Crystal record: KNaTl2Br4 (P2/m)

The starting structure is a calculated one from the Alexandria database (agm004775871).

Structure relaxed by r2SCAN in our DFT code. Also run on that structure: the hybrid HSE06 (VASP) and the hybrid HISS+SOC (our DFT code). Relaxed separately: PBEsol (our DFT code).

Computing times, on virtual CPUs of a shared AMD EPYC server
Method | k-points | One run
r2SCAN (our DFT code) | 4×6×4 | 71 s on 1 CPU
PBEsol (our DFT code) | 4×6×4 | 46 s on 1 CPU
rSCAN (GPAW) | 4×6×4 | not given
mBEEF (VASP) | 4×6×4 | not given
HSE06 (VASP) | 2×3×2 | not given
HISS+SOC (our DFT code) | 2×3×2 | 2.1 min on 2 CPUs
HSE06+BSE (VASP) | 3×5×3 | not given
One run is the wall time to compute the 8-atom cell from scratch, at fixed geometry with those k-points, plus any analysis of its bands, orbitals and charges, which differs between methods. The time of a method with +BSE in its name includes its semilocal bands and screening, but not the run whose gap it borrows.

The formation energy's elemental references include the Br2 molecule. HISS is a doubly range-separated hybrid on PBE, with exact exchange only at middle range.

data_KNaTl2Br4
_symmetry_space_group_name_H-M 'P2/m'
_symmetry_Int_Tables_number 10
_cell_length_a 7.898
_cell_length_b 4.553
_cell_length_c 8.074
_cell_angle_alpha 90
_cell_angle_beta 108.91
_cell_angle_gamma 90
loop_
_atom_site_label
_atom_site_fract_x
_atom_site_fract_y
_atom_site_fract_z
Na1 0.5 0.5 0
K1 0 0 0
Br1 0.731 0 0.2265
Br2 0.2573 0.5 0.2329
Tl1 0 0.5 0.5
Tl2 0.5 0 0.5

K has 6 Br at 3.22 Å; Na has 6 Br at 3.09 to 3.11 Å; Tl has 6 Br at 3.29 to 3.41 Å.

At 0 K, r2SCAN finds no imaginary vibration at the zone centre.

Property | Method and value
Band gap (eV) | r2SCAN gives 3.39, HSE06 gives 3.89, PBEsol gives 2.82, HISS+SOC gives 3.86
Formation energy (eV/atom) | r2SCAN gives −1.506, PBEsol gives −1.310
Volume per atom (Å³) | r2SCAN gives 34.33, PBEsol gives 33.10
Bulk modulus (GPa) | PBEsol gives 19
Harmonic-mean electron mass (m_e) | r2SCAN gives 0.649, PBEsol gives 0.373
Harmonic-mean hole mass (m_e) | r2SCAN gives 0.89, PBEsol gives 0.82
Long-wavelength refractive index | r2SCAN gives 1.84, PBEsol gives 1.94
Shear modulus (GPa) | PBEsol gives 8

In r2SCAN the valence edge is mainly Br p and Tl s; the conduction edge is mainly Tl p. Excitons were added by the Bethe-Salpeter equation (HSE06+BSE, in VASP), on PBEsol bands moved rigidly to the gap of HSE06. The equation's k-mesh and limited bands can put its refractive index 5% off, or 10% near the absorption edge. HSE06's gap is often 1 to 3 eV too narrow in a wide-gap crystal, and about 1 eV in a thin film, which puts the excitons too low by as much, and an index up to 15% too high. In HSE06+BSE, the mean refractive index at 589 nm is 2.23.